Relaxed structures: RuGe

In RuGe, every Ru atom was replaced by Si, Mo, W or Pt. Each began in the structure of RuGe, and the atoms and the lattice relaxed within its symmetry.

RuGe (P213), relaxed in PBE:
{"group": "P2_13", "cell": {"a": 4.892}, "sites": [["Ge", "4a", 0.0865, 0.0865, 0.0865], ["Ru", "4a", 0.1223, 0.6223, 0.8777]]}

SiGe (Fm-3m), relaxed in PBE:
{"group": "Fm-3m", "cell": {"a": 5.244}, "sites": [["Ge", "4a", 0, 0, 0], ["Si", "4b", 0, 0, 0.5]]}

MoGe (P213), relaxed in PBE:
{"group": "P2_13", "cell": {"a": 4.998}, "sites": [["Ge", "4a", 0.0972, 0.0972, 0.0972], ["Mo", "4a", 0.1133, 0.6133, 0.8867]]}

WGe (P213), relaxed in PBE:
{"group": "P2_13", "cell": {"a": 5.004}, "sites": [["Ge", "4a", 0.0971, 0.0971, 0.0971], ["W", "4a", 0.1134, 0.6134, 0.8866]]}

PtGe (P213), unstable to distortion according to a learned potential, relaxed in PBE:
{"group": "P2_13", "cell": {"a": 5.124}, "sites": [["Ge", "4a", 0.0651, 0.0651, 0.0651], ["Pt", "4a", 0.0566, 0.5566, 0.9434]]}

WGe (P213), held on the lattice of RuGe, relaxed in PBE:
{"group": "P2_13", "cell": {"a": 4.892}, "sites": [["Ge", "4a", 0.0974, 0.0974, 0.0974], ["W", "4a", 0.1113, 0.6113, 0.8887]]}
